Tetragonal Nb2Si2C3 from first principles

This crystal was built from Nb2W2C3 (I4/mmm; itself made from Nb4N3 by substitution) by replacing W by Si.

Structure relaxed by PBEsol in a DFT program. Relaxed separately: the machine-learned potential SevenNet-0 and r2SCAN.

Computing times, on virtual CPUs of a shared Intel Xeon (Granite Rapids) server
Method | k-points | One run
PBEsol | 12×12×12 | 44 s on 1 CPU
r2SCAN | 12×12×12 | 2.4 min on 1 CPU
SevenNet-0 | n/a | under 1 s on 1 CPU
One run is the wall time to compute the 7-atom cell from scratch, at fixed geometry with those k-points, plus any analysis of its bands, orbitals and charges, which differs between methods.

A machine-learned potential finds that this structure, once disturbed, distorts and gains at least 231 meV per atom. The density of states is a broadened average over interpolated bands, and can be 20% or more from the value at the Fermi level itself. The formation energy's elemental references include diamond-cubic C.

data_Nb2Si2C3
_symmetry_space_group_name_H-M 'I4/mmm'
_symmetry_Int_Tables_number 139
_cell_length_a 4.213
_cell_length_b 4.213
_cell_length_c 8.809
_cell_angle_alpha 90
_cell_angle_beta 90
_cell_angle_gamma 90
loop_
_atom_site_label
_atom_site_fract_x
_atom_site_fract_y
_atom_site_fract_z
C1 0 0.5 0.25
C2 0 0 0
Nb1 0 0.5 0
Si1 0 0 0.2319

Property | Method and value
Formation energy (eV/atom) | PBEsol gives 0.347, SevenNet-0 gives 0.250, r2SCAN gives 0.410
Volume per atom (Å³) | PBEsol gives 11.17, SevenNet-0 gives 11.63, r2SCAN gives 11.36
Bulk modulus (GPa) | PBEsol gives 218, r2SCAN gives 208
Density of states at E_F (states/eV per atom) | PBEsol gives 0.49, r2SCAN gives 0.47
Shear modulus (GPa) | PBEsol gives 105, r2SCAN gives 97
Debye temperature from elasticity (K) | PBEsol gives 626, r2SCAN gives 603

It has no band gap in PBEsol, and the states at the Fermi level are mainly Nb d.

At 0 K, PBEsol finds no imaginary vibration at the zone centre, though r2SCAN finds it unstable, with imaginary vibration at the zone centre (down to 76i cm⁻¹). In PBEsol it is unstable against its elements.